Tetragonal Sc2RhZn from first principles

Sc2RhZn was derived from Sc2AgZn (P4/mmm) by replacing Ag by Rh.

r2SCAN: meta-GGA DFT (our DFT code), gave the structure
PBEsol: plane-wave DFT (our DFT code), relaxed for itself

Computing times, on virtual CPUs of a shared AMD EPYC server
Method | k-points | One run
r2SCAN (our DFT code) | 11×11×5 | 18 s on 1 CPU
PBEsol (our DFT code) | 11×11×5 | 9.8 s on 1 CPU
SCAN (GPAW) | 11×11×5 | not given
HSE06 (our DFT code) | 9×9×4 | 36 s on 2 CPUs
HSEsol (our DFT code) | 9×9×4 | 44 s on 2 CPUs
One run is the wall time to compute the 4-atom cell from scratch, at fixed geometry with those k-points, plus any analysis of its bands, orbitals and charges, which differs between methods.

The plasma energy is the unscreened one, from the bands' slopes on the Fermi surface, which was sampled on a fine grid of its own, and not on the k-mesh. It is not the plasmon's energy, which is shifted by transitions between bands. Among metals that have been measured, Drude fits to optical data mostly come within 10% of such values for simple and noble metals. They are up to about 40% lower for transition metals and their compounds, and lower still for strongly correlated ones. The mean over directions is a root mean square. The resistivity is only the part that phonons cause in a perfect, ordered crystal, by the Boltzmann equation with harmonic phonons and no thermal expansion. In tests, half of 74 compounds measured 1.1 to 2 times r2SCAN's value, or 1.2 to 2.1 times PBEsol's, in part from their defects. A quarter measured more, carbides often several times as much, and a few about a third less than was computed. The mean over directions is the inverse of the mean conductivity, and is near a polycrystal's value.

Formation energy (eV/atom): r2SCAN gives −0.747, PBEsol gives −0.682
Volume per atom (Å³): r2SCAN gives 17.47, PBEsol gives 17.05
Resistivity from phonons at 300 K (mean over directions), in μΩ cm: r2SCAN gives 16.0, PBEsol gives 16.0
Drude plasma energy (mean over directions), in eV: r2SCAN gives 4.95, PBEsol gives 4.96

It has no band gap in r2SCAN. It has none in HSE06 or HSEsol either. With a finer grid through the Fermi surface, r2SCAN gives a Drude plasma energy (mean over directions) of 4.84 eV.

At 0 K, r2SCAN finds no imaginary vibration in a supercell of 128 atoms.

The crystal is tetragonal (P4/mmm). Its primitive cell in POSCAR format:
Sc2RhZn
1.0
3.2289 0 0
0 3.2289 0
0 0 6.7033
Sc Zn Rh
2 1 1
Direct
0 0 0.241
0 0 0.759
0.5 0.5 0.5
0.5 0.5 0